Tetragonal MoZr2VN4 from first principles

This crystal was modelled from HfZr2VN4 (P4mm; itself made from HfN by substitution) by replacing Hf by Mo.

VASP relaxed the cell in PBE, with PBE PAW potentials (N, V_sv, Zr_sv, Mo_sv), a 520 eV cutoff, Gaussian smearing of 0.1 eV. A copy was also relaxed with the machine-learned potential MACE-MPA-0.

Computing times, on virtual CPUs of a shared server
Method | k-points | One run
PBE (VASP) | 12×12×4 | 2.8 min on 4 CPUs
MACE-MPA-0 | n/a | under 1 s on 1 CPU
One run is the wall time to compute the 8-atom cell from scratch, at fixed geometry with those k-points, plus any analysis of its bands, orbitals and charges, which differs between methods.

A machine-learned potential finds that this structure, once disturbed, distorts and gains at least 33 meV per atom. The density of states is a broadened average over interpolated bands, and can be 20% or more from the value at the Fermi level itself. The spins were started parallel, and another order may lie lower.

The crystal is tetragonal (P4mm). Its primitive cell in fractional coordinates:
a, b, c = 3.15, 3.15, 8.863 Å; α, β, γ = 90°, 90°, 90°
N 0 0 0.2572
N 0.5 0.5 0.4856
N 0 0 0.7516
N 0.5 0.5 0.0061
V 0.5 0.5 0.2588
Zr 0 0 0.0143
Zr 0.5 0.5 0.7351
Mo 0 0 0.4914

Property | Method and value
Formation energy (eV/atom) | PBE gives −1.100, MACE-MPA-0 gives −1.164
Spin moment per atom (μB) | PBE gives 0.12
Volume per atom (Å³) | PBE gives 10.99, MACE-MPA-0 gives 11.23
Density of states at E_F (states/eV per atom) | PBE gives 0.64

It has no band gap in PBE, and the states at the Fermi level are mainly V d and Mo d.

At 0 K, MACE-MPA-0 finds it unstable against strain.